Relaxed structures: Ti2TaAl9

In Ti2TaAl9, one Al atom in 18 (site 3 of 4) was replaced by Si, Zn or Cd. All runs used one cell of 24 atoms, in which the atoms and the lattice relaxed.

Ti2TaAl9 (P-1), relaxed in r2SCAN:
{"group": "P-1", "cell": {"a": 5.063, "b": 5.408, "c": 7.407, "alpha": 68.62, "beta": 84.3, "gamma": 89.98}, "sites": [["Al", "1a", 0, 0, 0], ["Al", "2i", 0.167, 0.5832, 0.334], ["Al", "2i", 0.1671, 0.0828, 0.334], ["Al", "2i", 0.3357, 0.6677, 0.6645], ["Al", "2i", 0.5, 0.7507, 0], ["Ta", "1c", 0, 0.5, 0], ["Ti", "2i", 0.3327, 0.1666, 0.6667]]}

Ti2TaAl9 (P-1), relaxed in PBEsol:
{"group": "P-1", "cell": {"a": 5.056, "b": 5.398, "c": 7.395, "alpha": 68.63, "beta": 84.26, "gamma": 89.98}, "sites": [["Al", "1a", 0, 0, 0], ["Al", "2i", 0.1671, 0.5832, 0.3341], ["Al", "2i", 0.1671, 0.0827, 0.3341], ["Al", "2i", 0.3362, 0.6677, 0.6645], ["Al", "2i", 0.5, 0.2492, 0], ["Ta", "1c", 0, 0.5, 0], ["Ti", "2i", 0.3326, 0.1666, 0.6667]]}

Ti2TaAl9 (P-1), relaxed in HSE06:
{"group": "P-1", "cell": {"a": 5.075, "b": 5.403, "c": 7.41, "alpha": 68.66, "beta": 84.05, "gamma": 89.98}, "sites": [["Al", "1a", 0, 0, 0], ["Al", "2i", 0.1668, 0.0827, 0.3341], ["Al", "2i", 0.1668, 0.5833, 0.3341], ["Al", "2i", 0.3366, 0.6678, 0.6644], ["Al", "2i", 0.5, 0.751, 0], ["Ta", "1c", 0, 0.5, 0], ["Ti", "2i", 0.3325, 0.1666, 0.6667]]}

Si substituting for Al (site 3 of 4) in Ti2TaAl9 (P-1), 1 in 18, relaxed in r2SCAN:
{"group": "P-1", "cell": {"a": 7.384, "b": 7.385, "c": 7.386, "alpha": 86.53, "beta": 70.33, "gamma": 78.83}, "sites": [["Al", "1g", 0, 0.5, 0.5], ["Al", "2i", 0.0025, 0.6234, 0.1269], ["Al", "2i", 0.0027, 0.872, 0.3756], ["Al", "2i", 0.3332, 0.4585, 0.6251], ["Al", "2i", 0.3334, 0.2081, 0.375], ["Al", "2i", 0.3352, 0.3346, 0.9978], ["Al", "2i", 0.3356, 0.7066, 0.877], ["Al", "2i", 0.336, 0.9552, 0.1258], ["Al", "2i", 0.3388, 0.8343, 0.4966], ["Si", "1a", 0, 0, 0], ["Ta", "2i", 0.0002, 0.7571, 0.7564], ["Ti", "2i", 0.323, 0.0813, 0.7572], ["Ti", "2i", 0.3335, 0.5821, 0.2515]]}

Si substituting for Al (site 3 of 4) in Ti2TaAl9 (P-1), 1 in 18, relaxed in PBEsol:
{"group": "P-1", "cell": {"a": 7.371, "b": 7.374, "c": 7.374, "alpha": 86.56, "beta": 70.31, "gamma": 78.87}, "sites": [["Al", "1g", 0, 0.5, 0.5], ["Al", "2i", 0.0025, 0.6236, 0.1269], ["Al", "2i", 0.0026, 0.872, 0.3754], ["Al", "2i", 0.3332, 0.4584, 0.6251], ["Al", "2i", 0.3334, 0.2082, 0.375], ["Al", "2i", 0.3353, 0.3348, 0.9976], ["Al", "2i", 0.3356, 0.7068, 0.877], ["Al", "2i", 0.3359, 0.9552, 0.1257], ["Al", "2i", 0.3389, 0.8346, 0.4963], ["Si", "1a", 0, 0, 0], ["Ta", "2i", 0.0003, 0.7571, 0.7563], ["Ti", "2i", 0.3228, 0.0813, 0.7574], ["Ti", "2i", 0.3335, 0.5821, 0.2515]]}

Si substituting for Al (site 3 of 4) in Ti2TaAl9 (P-1), 1 in 18, relaxed in HSE06:
{"group": "P-1", "cell": {"a": 7.385, "b": 7.389, "c": 7.39, "alpha": 86.72, "beta": 70.22, "gamma": 79.04}, "sites": [["Al", "1g", 0, 0.5, 0.5], ["Al", "2i", 0.0026, 0.6236, 0.1271], ["Al", "2i", 0.0028, 0.8717, 0.3753], ["Al", "2i", 0.3333, 0.4586, 0.6249], ["Al", "2i", 0.3335, 0.2083, 0.3748], ["Al", "2i", 0.3354, 0.3349, 0.9973], ["Al", "2i", 0.3357, 0.7067, 0.8771], ["Al", "2i", 0.336, 0.9551, 0.1257], ["Al", "2i", 0.3388, 0.8347, 0.4963], ["Si", "1a", 0, 0, 0], ["Ta", "2i", 0, 0.7573, 0.7566], ["Ti", "2i", 0.3228, 0.0812, 0.7573], ["Ti", "2i", 0.3333, 0.582, 0.2518]]}

Zn substituting for Al (site 3 of 4) in Ti2TaAl9 (P-1), 1 in 18, relaxed in r2SCAN:
{"group": "P-1", "cell": {"a": 7.406, "b": 7.408, "c": 7.411, "alpha": 86.24, "beta": 78.57, "gamma": 70.39}, "sites": [["Al", "1g", 0, 0.5, 0.5], ["Al", "2i", 0.0003, 0.6265, 0.1241], ["Al", "2i", 0.0004, 0.8757, 0.3734], ["Al", "2i", 0.3323, 0.8751, 0.7093], ["Al", "2i", 0.3326, 0.1245, 0.9589], ["Al", "2i", 0.3337, 0.4992, 0.8344], ["Al", "2i", 0.3337, 0.6254, 0.4579], ["Al", "2i", 0.3341, 0.375, 0.2078], ["Al", "2i", 0.3352, 0.9985, 0.3335], ["Ta", "2i", 0.0003, 0.2508, 0.2511], ["Ti", "2i", 0.3331, 0.2503, 0.5836], ["Ti", "2i", 0.3351, 0.7489, 0.0832], ["Zn", "1a", 0, 0, 0]]}

Zn substituting for Al (site 3 of 4) in Ti2TaAl9 (P-1), 1 in 18, relaxed in PBEsol:
{"group": "P-1", "cell": {"a": 7.392, "b": 7.395, "c": 7.397, "alpha": 86.28, "beta": 78.61, "gamma": 70.38}, "sites": [["Al", "1g", 0, 0.5, 0.5], ["Al", "2i", 0.0004, 0.6268, 0.124], ["Al", "2i", 0.0005, 0.8758, 0.373], ["Al", "2i", 0.3321, 0.8752, 0.7096], ["Al", "2i", 0.3324, 0.1242, 0.9589], ["Al", "2i", 0.3338, 0.4988, 0.8346], ["Al", "2i", 0.3338, 0.6253, 0.4579], ["Al", "2i", 0.3342, 0.375, 0.2078], ["Al", "2i", 0.3353, 0.9982, 0.3338], ["Ta", "2i", 0.0003, 0.2507, 0.251], ["Ti", "2i", 0.333, 0.2504, 0.5835], ["Ti", "2i", 0.3349, 0.749, 0.0832], ["Zn", "1a", 0, 0, 0]]}

Zn substituting for Al (site 3 of 4) in Ti2TaAl9 (P-1), 1 in 18, relaxed in HSE06:
{"group": "P-1", "cell": {"a": 7.413, "b": 7.415, "c": 7.418, "alpha": 86.41, "beta": 78.76, "gamma": 70.27}, "sites": [["Al", "1g", 0, 0.5, 0.5], ["Al", "2i", 0.0004, 0.6266, 0.1242], ["Al", "2i", 0.0006, 0.8757, 0.3732], ["Al", "2i", 0.3323, 0.8749, 0.7094], ["Al", "2i", 0.3326, 0.1244, 0.9591], ["Al", "2i", 0.3335, 0.499, 0.8347], ["Al", "2i", 0.3339, 0.6251, 0.4579], ["Al", "2i", 0.3342, 0.3749, 0.2079], ["Al", "2i", 0.3353, 0.998, 0.3339], ["Ta", "2i", 0.0005, 0.2512, 0.2517], ["Ti", "2i", 0.3333, 0.2503, 0.5835], ["Ti", "2i", 0.3363, 0.7483, 0.0833], ["Zn", "1a", 0, 0, 0]]}

Cd substituting for Al (site 3 of 4) in Ti2TaAl9 (P-1), 1 in 18, relaxed in r2SCAN:
{"group": "P-1", "cell": {"a": 7.448, "b": 7.459, "c": 7.463, "alpha": 86.01, "beta": 78.37, "gamma": 70.42}, "sites": [["Al", "1g", 0, 0.5, 0.5], ["Al", "2i", 0.0009, 0.6231, 0.1252], ["Al", "2i", 0.001, 0.8746, 0.3764], ["Al", "2i", 0.3315, 0.5022, 0.833], ["Al", "2i", 0.3343, 0.3753, 0.2081], ["Al", "2i", 0.3346, 0.6247, 0.4571], ["Al", "2i", 0.335, 0.127, 0.959], ["Al", "2i", 0.3352, 0.9987, 0.3328], ["Al", "2i", 0.3354, 0.8739, 0.7055], ["Cd", "1a", 0, 0, 0], ["Ta", "2i", 0.001, 0.2557, 0.2569], ["Ti", "2i", 0.3324, 0.2503, 0.5844], ["Ti", "2i", 0.343, 0.7428, 0.0848]]}

Cd substituting for Al (site 3 of 4) in Ti2TaAl9 (P-1), 1 in 18, relaxed in PBEsol:
{"group": "P-1", "cell": {"a": 7.433, "b": 7.444, "c": 7.447, "alpha": 86.05, "beta": 78.41, "gamma": 70.4}, "sites": [["Al", "1g", 0, 0.5, 0.5], ["Al", "2i", 0.0009, 0.6236, 0.125], ["Al", "2i", 0.001, 0.8747, 0.3759], ["Al", "2i", 0.3315, 0.5019, 0.8332], ["Al", "2i", 0.3345, 0.3754, 0.208], ["Al", "2i", 0.3347, 0.6248, 0.4571], ["Al", "2i", 0.3347, 0.1266, 0.9589], ["Al", "2i", 0.335, 0.8741, 0.706], ["Al", "2i", 0.3354, 0.9984, 0.3331], ["Cd", "1a", 0, 0, 0], ["Ta", "2i", 0.001, 0.2555, 0.2568], ["Ti", "2i", 0.3323, 0.2504, 0.5843], ["Ti", "2i", 0.3428, 0.7429, 0.0848]]}

Cd substituting for Al (site 3 of 4) in Ti2TaAl9 (P-1), 1 in 18, relaxed in HSE06:
{"group": "P-1", "cell": {"a": 7.453, "b": 7.464, "c": 7.468, "alpha": 86.19, "beta": 78.56, "gamma": 70.29}, "sites": [["Al", "1g", 0, 0.5, 0.5], ["Al", "2i", 0.001, 0.6234, 0.1253], ["Al", "2i", 0.0011, 0.8745, 0.3761], ["Al", "2i", 0.3313, 0.5019, 0.8334], ["Al", "2i", 0.3344, 0.3753, 0.2081], ["Al", "2i", 0.3347, 0.6245, 0.457], ["Al", "2i", 0.3349, 0.127, 0.9592], ["Al", "2i", 0.3353, 0.8737, 0.7058], ["Al", "2i", 0.3353, 0.9982, 0.3332], ["Cd", "1a", 0, 0, 0], ["Ta", "2i", 0.0011, 0.2559, 0.2572], ["Ti", "2i", 0.3326, 0.2502, 0.5842], ["Ti", "2i", 0.3439, 0.7425, 0.0848]]}
